Relaxed structures: LaAuZn2Si

In LaAuZn2Si, one Si atom in 5 was replaced by Al, Ge or Sb. All runs used one cell of 25 atoms, in which the atoms and the lattice relaxed.

LaAuZn2Si (C2), relaxed in r2SCAN:
{"group": "C2", "cell": {"a": 6.048, "b": 10.577, "c": 4.266, "beta": 134.83}, "sites": [["Au", "2b", 0, 0.2428, 0.5], ["La", "2a", 0, 0.9987, 0], ["Si", "2a", 0, 0.6146, 0], ["Zn", "2a", 0, 0.3846, 0], ["Zn", "2b", 0, 0.7486, 0.5]]}

LaAuZn2Si (C2), relaxed in PBEsol:
{"group": "C2", "cell": {"a": 5.982, "b": 10.515, "c": 4.223, "beta": 134.89}, "sites": [["Au", "2b", 0, 0.2426, 0.5], ["La", "2a", 0, 0.9996, 0], ["Si", "2a", 0, 0.6137, 0], ["Zn", "2a", 0, 0.3849, 0], ["Zn", "2b", 0, 0.7485, 0.5]]}

Al substituting for Si in LaAuZn2Si (C2), 1 in 5, relaxed in r2SCAN:
25
Lattice="-6.473 -2.1623 -5.2355 -6.473 -2.1623 5.2355 -2.1583 6.4888 5.2355" pbc="T T T"
Zn -8.609 -2.106 -2.605
Au -6.539 0.028 -2.548
Si -6.482 -2.107 -1.175
La -4.327 -0.019 -0.011
La -8.631 0.001 0.119
Zn -2.158 2.163 1.117
Zn -10.79 2.188 1.25
Zn -10.819 -2.154 1.258
Zn -6.443 2.156 1.258
Zn -10.941 0.016 2.625
Zn -6.321 -0.015 2.625
Zn -6.474 4.326 2.643
Au -8.64 -2.278 2.69
Au -4.25 2.136 2.687
Au -8.622 2.279 2.69
Al -8.631 0.001 3.832
Si -12.999 -0.004 4.065
Si -4.263 0.006 4.065
Si -4.307 4.271 4.061
La -15.083 2.162 5.228
La -10.81 2.166 5.228
La -6.462 2.183 5.225
Zn -8.631 4.303 6.485
Zn -8.653 2.108 7.867
Au -6.474 4.326 7.94

Al substituting for Si in LaAuZn2Si (C2), 1 in 5, relaxed in PBEsol:
25
Lattice="-6.4161 -2.1384 -5.1966 -6.4161 -2.1384 5.1966 -2.1389 6.4161 5.1966" pbc="T T T"
Zn -8.535 -2.078 -2.582
Au -6.487 0.027 -2.526
Si -6.426 -2.082 -1.155
La -4.29 -0.022 -0.02
La -8.555 0 0.114
Zn -2.139 2.139 1.101
Zn -10.732 -2.131 1.248
Zn -6.378 2.132 1.248
Zn -10.695 2.168 1.241
Zn -10.84 0.016 2.602
Zn -6.27 -0.016 2.602
Zn -6.416 4.278 2.627
Au -8.568 -2.26 2.664
Au -4.206 2.112 2.671
Au -8.542 2.261 2.664
Al -8.555 0 3.811
Si -12.882 -0.005 4.045
Si -4.228 0.005 4.045
Si -4.268 4.221 4.042
La -14.949 2.135 5.179
La -10.715 2.144 5.179
La -6.404 2.161 5.176
Zn -8.553 4.249 6.438
Zn -8.575 2.079 7.812
Au -6.416 4.278 7.885

Ge substituting for Si in LaAuZn2Si (C2), 1 in 5, relaxed in r2SCAN:
25
Lattice="-6.4014 -2.1488 -5.3036 -6.4014 -2.1488 5.3036 -2.135 6.4499 5.3036" pbc="T T T"
La -6.406 -2.149 -5.294
Zn -8.531 -2.172 -2.627
Au -6.372 0.004 -2.563
Si -6.397 -2.134 -1.205
La -8.536 0.001 0.008
La -4.261 -0.001 0.019
Zn -10.673 -2.15 1.209
Zn -6.396 -2.136 1.223
Zn -10.676 2.139 1.223
Zn -6.398 2.153 1.209
Zn -2.134 2.15 1.301
Zn -10.692 -0.008 2.644
Zn -6.38 0.01 2.644
Au -8.54 -2.223 2.685
Au -4.298 2.147 2.741
Au -8.531 2.226 2.685
Zn -6.402 4.301 2.664
Si -12.808 0.005 4.087
Ge -8.536 0.001 4.115
Si -4.264 -0.002 4.087
Si -4.273 4.286 4.098
La -10.665 2.152 5.313
La -6.409 2.152 5.323
Zn -8.541 2.175 7.98
Au -6.402 4.301 8.036

Ge substituting for Si in LaAuZn2Si (C2), 1 in 5, relaxed in PBEsol:
25
Lattice="-6.3405 -2.1227 -5.2707 -6.3405 -2.1227 5.2707 -2.1145 6.3713 5.2707" pbc="T T T"
Zn -8.45 -2.146 -2.609
Au -6.312 0.003 -2.546
Si -6.337 -2.111 -1.189
La -8.454 0.001 -0.006
La -4.222 -0.002 0.01
Zn -10.571 -2.124 1.198
Zn -6.336 -2.111 1.213
Zn -10.573 2.114 1.213
Zn -6.338 2.126 1.198
Zn -2.114 2.124 1.289
Zn -10.585 -0.007 2.629
Zn -6.324 0.01 2.629
Zn -6.341 4.248 2.649
Au -8.459 -2.187 2.675
Au -4.256 2.122 2.724
Au -8.45 2.19 2.675
Si -12.684 0.004 4.069
Ge -8.454 0.001 4.101
Si -4.225 -0.002 4.069
Si -4.232 4.236 4.081
La -10.565 2.127 5.271
La -6.346 2.127 5.28
La -2.117 6.369 5.271
Zn -8.459 2.148 7.932
Au -6.341 4.248 7.987

Sb substituting for Si in LaAuZn2Si (C2), 1 in 5, relaxed in r2SCAN:
25
Lattice="-6.4364 -2.1654 -5.3592 -6.4364 -2.1654 5.3592 -2.1413 6.4839 5.3592" pbc="T T T"
Zn -8.581 -2.183 -2.636
Au -6.416 0.023 -2.562
Si -6.432 -2.1 -1.183
La -4.29 -0.027 0.004
La -8.568 4.296 0.016
La -8.58 -0.005 0.087
Zn -10.768 -2.169 1.238
Zn -10.747 2.159 1.242
Zn -6.392 2.159 1.238
Zn -2.144 2.16 1.382
Au -8.589 -2.433 2.624
Zn -10.962 0 2.581
Zn -6.198 -0.009 2.581
Au -8.572 2.423 2.624
Zn -6.433 4.32 2.703
Au -4.308 2.132 2.797
Sb -8.58 -0.005 4.059
Si -12.917 0.006 4.179
Si -4.243 -0.015 4.179
Si -4.292 4.256 4.177
La -10.734 2.178 5.375
La -6.434 2.182 5.363
Zn -8.555 4.315 6.601
Zn -8.579 2.173 8.082
Au -6.433 4.32 8.134

Sb substituting for Si in LaAuZn2Si (C2), 1 in 5, relaxed in PBEsol:
25
Lattice="-6.3725 -2.1382 -5.3218 -6.3725 -2.1382 5.3218 -2.1203 6.403 5.3218" pbc="T T T"
Zn -8.497 -2.154 -2.616
Au -6.355 0.021 -2.545
Si -6.371 -2.078 -1.167
La -4.249 -0.026 -0.004
La -8.482 4.243 0.007
La -8.495 -0.005 0.066
Zn -10.66 -2.143 1.228
Zn -10.641 2.137 1.231
Zn -6.33 2.134 1.228
Zn -2.123 2.134 1.359
Au -8.503 -2.383 2.618
Zn -10.836 0 2.566
Zn -6.154 -0.009 2.565
Au -8.487 2.374 2.618
Zn -6.369 4.266 2.687
Au -4.262 2.107 2.776
Sb -8.495 -0.005 4.04
Si -12.786 0.005 4.157
Si -4.205 -0.014 4.157
Si -4.247 4.207 4.155
La -10.629 2.151 5.329
La -6.368 2.155 5.318
Zn -8.47 4.257 6.553
Zn -8.494 2.145 8.027
Au -6.369 4.266 8.081
